Relaxed structures: In2MoO6

Films of In2MoO6 with (001) faces were cut to different thicknesses. Each has the bulk's composition, and bare surfaces. The in-plane lattice was held at the bulk's, and all atoms relaxed.

The (001) surface of In2MoO6 (P42/mnm), 4.8 Å film, relaxed in PBE:
9
Lattice="4.8752 0 0 0 4.8752 0 0 0 16.1631" pbc="T T F"
In 2.438 2.438 6.618
O 3.925 0.95 6.671
O 0.95 3.925 6.671
Mo 0 0 8.082
O 1.366 1.366 8.082
O 3.509 3.509 8.082
O 3.925 0.95 9.492
In 2.438 2.438 9.545
O 0.95 3.925 9.492

The (001) surface of In2MoO6 (P42/mnm), 4.8 Å film, relaxed in r2SCAN:
9
Lattice="4.815 0 0 0 4.815 0 0 0 16.1631" pbc="T T F"
In 2.407 2.407 6.626
O 3.87 0.945 6.679
O 0.945 3.87 6.679
Mo 0 0 8.082
O 1.352 1.352 8.082
O 3.463 3.463 8.082
O 3.87 0.945 9.484
In 2.407 2.407 9.538
O 0.945 3.87 9.484

The (001) surface of In2MoO6 (P42/mnm), 9.6 Å film, relaxed in PBE:
18
Lattice="4.8752 0 0 0 4.8752 0 0 0 20.978" pbc="T T F"
O 3.911 0.965 6.63
O 0.965 3.911 6.63
In 2.438 2.438 6.73
Mo 0 0 7.927
O 1.36 1.36 8.115
O 3.516 3.516 8.115
O 3.966 0.909 9.457
O 0.909 3.966 9.457
In 2.438 2.438 9.792
In 0 0 11.186
O 1.528 1.528 11.521
O 3.347 3.347 11.521
O 3.797 1.078 12.863
O 1.078 3.797 12.863
Mo 2.438 2.438 13.051
In 0 0 14.248
O 1.473 1.473 14.348
O 3.402 3.402 14.348

The (001) surface of In2MoO6 (P42/mnm), 9.6 Å film, relaxed in r2SCAN:
18
Lattice="4.815 0 0 0 4.815 0 0 0 20.978" pbc="T T F"
O 3.857 0.958 6.655
O 0.958 3.857 6.655
In 2.407 2.407 6.758
Mo 0 0 7.954
O 1.345 1.345 8.144
O 3.47 3.47 8.144
O 3.911 0.904 9.47
O 0.904 3.911 9.47
In 2.407 2.407 9.799
In 0 0 11.179
O 1.503 1.503 11.508
O 3.312 3.312 11.508
O 3.753 1.062 12.834
O 1.062 3.753 12.834
Mo 2.407 2.407 13.024
In 0 0 14.22
O 1.45 1.45 14.323
O 3.365 3.365 14.323

The (001) surface of In2MoO6 (P42/mnm), 14.4 Å film, relaxed in PBE:
27
Lattice="4.8752 0 0 0 4.8752 0 0 0 25.7929" pbc="T T F"
O 3.911 0.964 6.648
O 0.964 3.911 6.648
In 2.438 2.438 6.698
Mo 0 0 7.958
O 1.365 1.365 8.1
O 3.51 3.51 8.1
O 3.975 0.9 9.483
O 0.9 3.975 9.483
In 2.438 2.438 9.724
In 0 0 11.281
O 1.521 1.521 11.47
O 3.354 3.354 11.47
O 3.814 1.061 12.896
Mo 2.438 2.438 12.896
O 1.061 3.814 12.896
O 1.521 1.521 14.322
O 3.354 3.354 14.322
In 0 0 14.512
In 2.438 2.438 16.068
O 3.975 0.9 16.31
O 0.9 3.975 16.31
O 1.365 1.365 17.693
O 3.51 3.51 17.693
Mo 0 0 17.834
O 3.911 0.964 19.145
In 2.438 2.438 19.095
O 0.964 3.911 19.145

The (001) surface of In2MoO6 (P42/mnm), 14.4 Å film, relaxed in r2SCAN:
27
Lattice="4.815 0 0 0 4.815 0 0 0 25.7929" pbc="T T F"
O 3.858 0.957 6.692
In 2.407 2.407 6.745
O 0.957 3.858 6.692
Mo 0 0 8.005
O 1.35 1.35 8.147
O 3.465 3.465 8.147
O 3.92 0.895 9.516
O 0.895 3.92 9.516
In 2.407 2.407 9.752
In 0 0 11.291
O 1.498 1.498 11.476
O 3.317 3.317 11.476
O 3.769 1.046 12.896
Mo 2.407 2.407 12.896
O 1.046 3.769 12.896
O 1.498 1.498 14.317
O 3.317 3.317 14.317
In 0 0 14.502
In 2.407 2.407 16.04
O 3.92 0.895 16.277
O 0.895 3.92 16.277
O 1.35 1.35 17.646
O 3.465 3.465 17.646
Mo 0 0 17.788
In 2.407 2.407 19.048
O 3.858 0.957 19.101
O 0.957 3.858 19.101

The (001) surface of In2MoO6 (P42/mnm), 19.3 Å film, relaxed in PBE:
36
Lattice="4.8752 0 0 0 4.8752 0 0 0 30.6078" pbc="T T F"
O 3.911 0.964 6.644
O 0.964 3.911 6.644
In 2.438 2.438 6.705
Mo 0 0 7.952
O 1.364 1.364 8.104
O 3.511 3.511 8.104
O 3.973 0.903 9.477
O 0.903 3.973 9.477
In 2.438 2.438 9.739
In 0 0 11.261
O 1.521 1.521 11.483
O 3.354 3.354 11.483
O 3.814 1.061 12.884
Mo 2.438 2.438 12.922
O 1.061 3.814 12.884
O 1.525 1.525 14.342
O 3.351 3.351 14.342
In 0 0 14.451
In 2.438 2.438 16.157
O 3.962 0.913 16.266
O 0.913 3.962 16.266
Mo 0 0 17.686
O 1.376 1.376 17.724
O 3.499 3.499 17.724
O 3.959 0.916 19.125
O 0.916 3.959 19.125
In 2.438 2.438 19.347
In 0 0 20.869
O 1.535 1.535 21.131
O 3.34 3.34 21.131
O 3.802 1.074 22.504
O 1.074 3.802 22.504
Mo 2.438 2.438 22.655
In 0 0 23.903
O 1.474 1.474 23.964
O 3.401 3.401 23.964

The (001) surface of In2MoO6 (P42/mnm), 19.3 Å film, relaxed in r2SCAN:
36
Lattice="4.815 0 0 0 4.815 0 0 0 30.6078" pbc="T T F"
O 3.858 0.957 6.71
O 0.957 3.858 6.71
In 2.407 2.407 6.774
Mo 0 0 8.02
O 1.35 1.35 8.172
O 3.465 3.465 8.172
O 3.917 0.898 9.531
O 0.898 3.917 9.531
In 2.407 2.407 9.788
In 0 0 11.292
O 1.497 1.497 11.51
O 3.318 3.318 11.51
O 3.769 1.046 12.902
Mo 2.407 2.407 12.942
O 1.046 3.769 12.902
O 1.502 1.502 14.359
O 3.313 3.313 14.359
In 0 0 14.462
In 2.407 2.407 16.146
O 3.91 0.905 16.248
O 0.905 3.91 16.248
Mo 0 0 17.666
O 1.361 1.361 17.705
O 3.454 3.454 17.705
O 3.905 0.91 19.098
O 0.91 3.905 19.098
In 2.407 2.407 19.316
In 0 0 20.82
O 1.51 1.51 21.077
O 3.305 3.305 21.077
O 3.757 1.058 22.435
O 1.058 3.757 22.435
Mo 2.407 2.407 22.588
In 0 0 23.834
O 1.451 1.451 23.898
O 3.364 3.364 23.898
